Computed properties of Li2AuCuCd4 (R3m)

This crystal was built from Li2AuAgCd4 (R3m; itself made from AuAgCd2 by substitution) by replacing Ag by Cu.

We optimised the atoms and lattice with plane-wave PBE in GPAW, keeping the symmetry. For comparison we relaxed it with the machine-learned potential PET-OMAD-S.

Computing times, on virtual CPUs of a shared server
Method | k-points | One run
PBE (GPAW) | 9×9×9 | 3.6 min on 8 CPUs
PET-OMAD-S | n/a | under 1 s on 1 CPU
One run is the wall time to compute the 8-atom cell from scratch, at fixed geometry with those k-points, plus any analysis of its bands, orbitals and charges, which differs between methods.

The density of states is a broadened average over interpolated bands, and can be 20% or more from the value at the Fermi level itself.

The crystal is trigonal (R3m). Its primitive cell in POSCAR format:
Li2AuCuCd4
1.0
-4.6622 0 0
2.3311 -4.0376 0
-2.3311 1.3459 7.6264
Li Cu Cd Au
2 1 4 1
Direct
0.0026 0.9974 0.9922
0.2494 0.7506 0.2519
0.5032 0.4968 0.4903
0.3752 0.6248 0.8743
0.1291 0.8709 0.6128
0.8741 0.1259 0.3776
0.6206 0.3794 0.1381
0.7457 0.2543 0.7629

Property | PBE | PET-OMAD-S
Formation energy (eV/atom) | −0.201 | −0.199
Volume per atom (Å³) | 17.95 | 16.85
Bulk modulus (GPa) | n/a | 64
Density of states at E_F (states/eV per atom) | 0.29 | n/a

It has no band gap in PBE.

At 0 K, PET-OMAD-S finds no imaginary vibration in a supercell of 64 atoms.